Te3Se5 (Pm-3m)

Te3Se5 was modelled from Te (R-3m) by replacing 62.5% of the Te by Se in an ordered pattern.

PBEsol: plane-wave DFT (VASP), gave the structure
SevenNet-l3i5: machine-learned potential, relaxed for itself
LAK: meta-GGA DFT (VASP), relaxed for itself

Computing times, on virtual CPUs of a shared server
Method | k-points | One run
PBEsol (VASP) | 6×6×6 | 41 s on 1 CPU
LAK (VASP) | 6×6×6 | 3 min on 1 CPU
SevenNet-l3i5 | n/a | under 1 s on 1 CPU
One run is the wall time to compute the 8-atom cell from scratch, at fixed geometry with those k-points, plus any analysis of its bands, orbitals and charges, which differs between methods.

A machine-learned potential finds that this structure, once disturbed, distorts and gains at least 28 meV per atom. The density of states is a broadened average over interpolated bands, and can be 20% or more from the value at the Fermi level itself. PBEsol: This metal's shear constants change too much with the k-mesh or smearing to give.

{"space_group": "Pm-3m (No. 221)", "abc_angstrom": [5.86, 5.86, 5.86], "angles": [90, 90, 90], "sites": [["Se", "1a", 0, 0, 0], ["Se", "3d", 0, 0, 0.5], ["Te", "3c", 0, 0.5, 0.5], ["Se", "1b", 0.5, 0.5, 0.5]]}

Property | Method and value
Formation energy (eV/atom) | PBEsol gives 0.065, SevenNet-l3i5 gives 0.108, LAK gives 0.336
Volume per atom (Å³) | PBEsol gives 25.16, SevenNet-l3i5 gives 26.21, LAK gives 27.19
Bulk modulus (GPa) | PBEsol gives 71, SevenNet-l3i5 gives 71, LAK gives 59
Density of states within 0.4 eV of E_F (states/eV per atom) | PBEsol gives 0.55, LAK gives 0.56

It has no band gap in PBEsol, and the states at the Fermi level are mainly Se p and Te p.

At 0 K, SevenNet-l3i5 finds it unstable, with imaginary vibration in a supercell of 64 atoms (down to 122i cm⁻¹). In PBEsol it is unstable against its elements.